Crystal record: Be8HfZr3 (Fmmm)

Be8HfZr3 was derived from Be2Hf (P6/mmm) by replacing 75% of the Hf by Zr in an ordered pattern.

r2SCAN: meta-GGA DFT (our DFT code), gave the structure
HSE06: hybrid DFT (our DFT code), relaxed for itself
PBEsol: plane-wave DFT (our DFT code), relaxed for itself
PET-OMAD-S: machine-learned potential, relaxed for itself

Computing times, on virtual CPUs of a shared AMD EPYC server
Method | k-points | One run
r2SCAN (our DFT code) | 7×7×7 | 66 s on 1 CPU
r2SCAN (VASP) | 7×7×7 | not given
PBEsol (our DFT code) | 7×7×7 | 27 s on 1 CPU
OFR2 (VASP) | 7×7×7 | not given
HSE06 (our DFT code) | 7×7×7 | 42 s on 8 CPUs
PET-OMAD-S | n/a | under 1 s on 1 CPU
One run is the wall time to compute the 12-atom cell from scratch, at fixed geometry with those k-points, plus any analysis of its bands, orbitals and charges, which differs between methods.

HSE06 tends to make a metal's bands too wide and its moments too large, so a GGA is often nearer to measurement. The density of states is a broadened average over interpolated bands, and can be 20% or more from the value at the Fermi level itself.

{"space_group": "Fmmm (No. 69)", "abc_angstrom": [6.459, 7.612, 13.176], "angles": [90, 90, 90], "sites": [["Be", "16j", 0.25, 0.25, 0.0828], ["Be", "16n", 0.2551, 0, 0.1662], ["Zr", "4a", 0, 0, 0], ["Zr", "8c", 0, 0.25, 0.25], ["Hf", "4b", 0, 0, 0.5]]}

At 0 K, PBEsol finds no imaginary vibration at the zone centre, though PET-OMAD-S finds it unstable, with imaginary vibration at the zone centre (down to 148i cm⁻¹).

Property | r2SCAN | HSE06 | PBEsol | PET-OMAD-S
Formation energy (eV/atom) | −0.194 | −0.201 | −0.161 | −0.161
Volume per atom (Å³) | 13.50 | 13.42 | 13.20 | 13.22
Bulk modulus (GPa) | n/a | n/a | 126 | 105
Density of states within 0.4 eV of E_F (states/eV per atom) | 0.60 | 0.47 | 0.68 | n/a
Shear modulus (GPa) | n/a | n/a | 99 | 74
Debye temperature from elasticity (K) | n/a | n/a | 589 | 511

It has no band gap in r2SCAN, and the states at the Fermi level are mainly Zr d and Be p. It has none in HSE06 either.